Relaxed structures: HfSiC2

The amount of P in HfSiC2 was varied, by putting it in place of one C atom (site 3 of 6) in cells of 36 and 12 atoms. In each cell the atoms and the lattice relaxed.

P substituting for C (site 3 of 6) in HfSiC2 (P3m1), 5.56% P, spin-polarized, relaxed in r2SCAN (VASP):
{"group": "P31m", "cell": {"a": 5.769, "c": 16.79}, "sites": [["C", "1a", 0, 0, 0.9573], ["C", "2b", "1/3", "2/3", 0.3209], ["C", "2b", "1/3", "2/3", 0.9433], ["C", "3c", 0, 0.3261, 0.7661], ["C", "3c", 0, 0.336, 0.4698], ["C", "3c", 0, 0.6506, 0.1263], ["C", "3c", 0, 0.6669, 0.6188], ["Hf", "1a", 0, 0, 0.1575], ["Hf", "1a", 0, 0, 0.8234], ["Hf", "2b", "1/3", "2/3", 0.1813], ["Hf", "2b", "1/3", "2/3", 0.8162], ["Hf", "3c", 0, 0.6564, 0.9973], ["P", "1a", 0, 0, 0.3097], ["Si", "3c", 0, 0.3312, 0.6552], ["Si", "3c", 0, 0.3717, 0.3572], ["Si", "3c", 0, 0.6668, 0.506]]}

P substituting for C (site 3 of 6) in HfSiC2 (P3m1), 5.56% P, spin-polarized, relaxed in PBEsol (GPAW):
{"group": "P31m", "cell": {"a": 5.759, "c": 16.779}, "sites": [["C", "1a", 0, 0, 0.9591], ["C", "2b", "1/3", "2/3", 0.3207], ["C", "2b", "1/3", "2/3", 0.9434], ["C", "3c", 0, 0.3249, 0.7659], ["C", "3c", 0, 0.3353, 0.4696], ["C", "3c", 0, 0.6489, 0.127], ["C", "3c", 0, 0.6667, 0.6185], ["Hf", "1a", 0, 0, 0.1562], ["Hf", "1a", 0, 0, 0.825], ["Hf", "2b", "1/3", "2/3", 0.1824], ["Hf", "2b", "1/3", "2/3", 0.8165], ["Hf", "3c", 0, 0.6552, 0.9978], ["P", "1a", 0, 0, 0.3082], ["Si", "3c", 0, 0.3312, 0.6546], ["Si", "3c", 0, 0.3722, 0.3568], ["Si", "3c", 0, 0.667, 0.5055]]}

P substituting for C (site 3 of 6) in HfSiC2 (P3m1), 16.7% P, spin-polarized, relaxed in r2SCAN (VASP):
12
Lattice="3.3724 0 0 -1.6862 2.9206 0 0 0 17.3795" pbc="T T T"
Hf 0 0 0.205
C 0 1.947 1.023
Hf 0 1.947 3.171
C 1.686 0.974 4.043
Si 1.686 0.974 5.886
C 0 0 6.522
Si 0 0 8.396
C 1.686 0.974 9.016
Si 1.686 0.974 10.889
P 0 1.947 11.967
Hf 0 1.947 14.627
C 0 0 15.432

P substituting for C (site 3 of 6) in HfSiC2 (P3m1), 16.7% P, spin-polarized, relaxed in PBEsol (GPAW):
12
Lattice="3.3606 0 0 -1.6803 2.9103 0 0 0 17.4026" pbc="T T T"
Hf 0 0 0.197
C 0 1.94 1.02
Hf 0 1.94 3.167
C 1.68 0.97 4.054
Si 1.68 0.97 5.905
C 0 0 6.531
Si 0 0 8.411
C 1.68 0.97 9.021
Si 1.68 0.97 10.9
P 0 1.94 12.003
Hf 0 1.94 14.639
C 0 0 15.45
